Relaxed structures: GaAlN2

In GaAlN2, every Ga atom was replaced by B or Sc. Each began in the structure of GaAlN2, and the atoms and the lattice relaxed within its symmetry.

ScAlN2 (P-4m2), held on the lattice of GaAlN2, relaxed in PBE (Quantum ESPRESSO):
{"group": "P-4m2", "cell": {"a": 3.17, "c": 4.465}, "sites": [["Al", "1a", 0, 0, 0], ["N", "2g", 0, 0.5, 0.2222], ["Sc", "1c", 0.5, 0.5, 0.5]]}
